Relaxed structures: VB2

In VB2, one B atom in 16 was replaced by S, Cl or Br. All runs used one cell of 24 atoms, in which the atoms and the lattice relaxed.

VB2 (P6/mmm), relaxed in GAM (VASP):
{"group": "P6/mmm", "cell": {"a": 2.983, "c": 2.863}, "sites": [["B", "2d", "1/3", "2/3", 0.5], ["V", "1a", 0, 0, 0]]}

S substituting for B in VB2 (P6/mmm), 1 in 16, relaxed in r2SCAN (our DFT code):
{"group": "P-6m2", "cell": {"a": 6.04, "c": 6.151}, "sites": [["B", "1b", 0, 0, 0.5], ["B", "1e", "2/3", "1/3", 0], ["B", "1f", "2/3", "1/3", 0.5], ["B", "3j", 0.178, 0.356, 0], ["B", "3j", 0.5017, 0.0034, 0], ["B", "3k", 0.001, 0.5005, 0.5], ["B", "3k", 0.1659, 0.3318, 0.5], ["S", "1a", 0, 0, 0], ["V", "2h", "1/3", "2/3", 0.2552], ["V", "6n", 0.3476, 0.1738, 0.2584]]}

S substituting for B in VB2 (P6/mmm), 1 in 16, relaxed in PBEsol (our DFT code):
{"group": "P-6m2", "cell": {"a": 6.032, "c": 6.07}, "sites": [["B", "1b", 0, 0, 0.5], ["B", "1e", "2/3", "1/3", 0], ["B", "1f", "2/3", "1/3", 0.5], ["B", "3j", 0.1782, 0.3563, 0], ["B", "3j", 0.5017, 0.0034, 0], ["B", "3k", 0.0004, 0.5002, 0.5], ["B", "3k", 0.1661, 0.3322, 0.5], ["S", "1a", 0, 0, 0], ["V", "2h", "1/3", "2/3", 0.2548], ["V", "6n", 0.3436, 0.1718, 0.2553]]}

S substituting for B in VB2 (P6/mmm), 1 in 16, relaxed in GAM (VASP):
{"group": "P-6m2", "cell": {"a": 6.044, "c": 5.759}, "sites": [["B", "1b", 0, 0, 0.5], ["B", "1e", "2/3", "1/3", 0], ["B", "1f", "2/3", "1/3", 0.5], ["B", "3j", 0.1754, 0.3509, 0], ["B", "3j", 0.5015, 0.0029, 0], ["B", "3k", 0.0004, 0.5002, 0.5], ["B", "3k", 0.1664, 0.3329, 0.5], ["S", "1a", 0, 0, 0], ["V", "2h", "1/3", "2/3", 0.2518], ["V", "6n", 0.3412, 0.1706, 0.2511]]}

S substituting for B in VB2 (P6/mmm), 1 in 16, relaxed in HSE06 (our DFT code):
{"group": "P-6m2", "cell": {"a": 6.033, "c": 6.02}, "sites": [["B", "1b", 0, 0, 0.5], ["B", "1e", "2/3", "1/3", 0], ["B", "1f", "2/3", "1/3", 0.5], ["B", "3j", 0.1786, 0.3573, 0], ["B", "3j", 0.5015, 0.0029, 0], ["B", "3k", 0.0003, 0.5002, 0.5], ["B", "3k", 0.1662, 0.3324, 0.5], ["S", "1a", 0, 0, 0], ["V", "2h", "1/3", "2/3", 0.2526], ["V", "6n", 0.3412, 0.1706, 0.2519]]}

Cl substituting for B in VB2 (P6/mmm), 1 in 16, relaxed in r2SCAN (our DFT code):
{"group": "P3m1", "cell": {"a": 6.057, "c": 6.424}, "sites": [["B", "1a", 0, 0, 0.7333], ["B", "1c", "2/3", "1/3", 0.2603], ["B", "1c", "2/3", "1/3", 0.7238], ["B", "3d", 0.0037, 0.5018, 0.7504], ["B", "3d", 0.1658, 0.3315, 0.7591], ["B", "3d", 0.1845, 0.369, 0.2952], ["B", "3d", 0.5011, 0.0023, 0.2585], ["Cl", "1a", 0, 0, 0.135], ["V", "1b", "1/3", "2/3", 0.0136], ["V", "1b", "1/3", "2/3", 0.541], ["V", "3d", 0.3403, 0.1701, 0.5144], ["V", "3d", 0.3825, 0.1912, 0.9724]]}

Cl substituting for B in VB2 (P6/mmm), 1 in 16, relaxed in PBEsol (our DFT code):
{"group": "P3m1", "cell": {"a": 6.068, "c": 6.224}, "sites": [["B", "1a", 0, 0, 0.7347], ["B", "1c", "2/3", "1/3", 0.2614], ["B", "1c", "2/3", "1/3", 0.7296], ["B", "3d", 0.0031, 0.5016, 0.7525], ["B", "3d", 0.1662, 0.3325, 0.7571], ["B", "3d", 0.1804, 0.3608, 0.287], ["B", "3d", 0.5014, 0.0028, 0.2592], ["Cl", "1a", 0, 0, 0.1345], ["V", "1b", "1/3", "2/3", 0.0178], ["V", "1b", "1/3", "2/3", 0.5218], ["V", "3d", 0.3412, 0.1706, 0.5123], ["V", "3d", 0.3786, 0.1893, 0.9843]]}

Cl substituting for B in VB2 (P6/mmm), 1 in 16, relaxed in GAM (VASP) (doubtful: it relaxed to a cell whose proportions differ from the given one's by over 8%):
{"group": "P3m1", "cell": {"a": 6.106, "c": 5.834}, "sites": [["B", "1a", 0, 0, 0.7456], ["B", "1c", "2/3", "1/3", 0.2683], ["B", "1c", "2/3", "1/3", 0.732], ["B", "3d", 0.0014, 0.5007, 0.7509], ["B", "3d", 0.1663, 0.3325, 0.7584], ["B", "3d", 0.1789, 0.3578, 0.2718], ["B", "3d", 0.502, 0.0041, 0.2598], ["Cl", "1a", 0, 0, 0.1525], ["V", "1b", "1/3", "2/3", 0.0081], ["V", "1b", "1/3", "2/3", 0.5118], ["V", "3d", 0.3386, 0.1693, 0.5099], ["V", "3d", 0.3733, 0.1867, 0.9956]]}

Cl substituting for B in VB2 (P6/mmm), 1 in 16, relaxed in HSE06 (our DFT code):
{"group": "P3m1", "cell": {"a": 6.023, "c": 6.385}, "sites": [["B", "1a", 0, 0, 0.7321], ["B", "1c", "2/3", "1/3", 0.2632], ["B", "1c", "2/3", "1/3", 0.7206], ["B", "3d", 0.0046, 0.5023, 0.7478], ["B", "3d", 0.166, 0.3321, 0.759], ["B", "3d", 0.1787, 0.3573, 0.3015], ["B", "3d", 0.5012, 0.0023, 0.2587], ["Cl", "1a", 0, 0, 0.1218], ["V", "1b", "1/3", "2/3", 0.031], ["V", "1b", "1/3", "2/3", 0.5297], ["V", "3d", 0.339, 0.1695, 0.514], ["V", "3d", 0.3872, 0.1936, 0.9718]]}

Br substituting for B in VB2 (P6/mmm), 1 in 16, relaxed in r2SCAN (our DFT code):
{"group": "P3m1", "cell": {"a": 6.097, "c": 6.591}, "sites": [["B", "1a", 0, 0, 0.7321], ["B", "1c", "2/3", "1/3", 0.2448], ["B", "1c", "2/3", "1/3", 0.7257], ["B", "3d", 0.1651, 0.3301, 0.7593], ["B", "3d", 0.2344, 0.4687, 0.3008], ["B", "3d", 0.501, 0.002, 0.7526], ["B", "3d", 0.5071, 0.0141, 0.226], ["Br", "1a", 0, 0, 0.1773], ["V", "1b", "1/3", "2/3", 0.5763], ["V", "1b", "1/3", "2/3", 0.9954], ["V", "3d", 0.3511, 0.1755, 0.5132], ["V", "3d", 0.373, 0.1865, 0.9643]]}

Br substituting for B in VB2 (P6/mmm), 1 in 16, relaxed in GAM (VASP):
{"group": "P3m1", "cell": {"a": 6.076, "c": 6.279}, "sites": [["B", "1a", 0, 0, 0.7437], ["B", "1c", "2/3", "1/3", 0.2444], ["B", "1c", "2/3", "1/3", 0.7346], ["B", "3d", 0.1649, 0.3297, 0.7571], ["B", "3d", 0.2317, 0.4633, 0.292], ["B", "3d", 0.5015, 0.0029, 0.7526], ["B", "3d", 0.5078, 0.0156, 0.2201], ["Br", "1a", 0, 0, 0.2104], ["V", "1b", "1/3", "2/3", 0.5706], ["V", "1b", "1/3", "2/3", 0.9865], ["V", "3d", 0.3517, 0.1759, 0.511], ["V", "3d", 0.3635, 0.1817, 0.9705]]}

Br substituting for B in VB2 (P6/mmm), 1 in 16, relaxed in HSE06 (our DFT code):
{"group": "P3m1", "cell": {"a": 6.053, "c": 6.577}, "sites": [["B", "1a", 0, 0, 0.7318], ["B", "1c", "2/3", "1/3", 0.248], ["B", "1c", "2/3", "1/3", 0.7211], ["B", "3d", 0.1652, 0.3304, 0.7614], ["B", "3d", 0.233, 0.4661, 0.3046], ["B", "3d", 0.5009, 0.0019, 0.7523], ["B", "3d", 0.5069, 0.0138, 0.2239], ["Br", "1a", 0, 0, 0.1687], ["V", "1b", "1/3", "2/3", 0.5774], ["V", "1b", "1/3", "2/3", 0.9973], ["V", "3d", 0.3508, 0.1754, 0.5127], ["V", "3d", 0.378, 0.189, 0.9636]]}
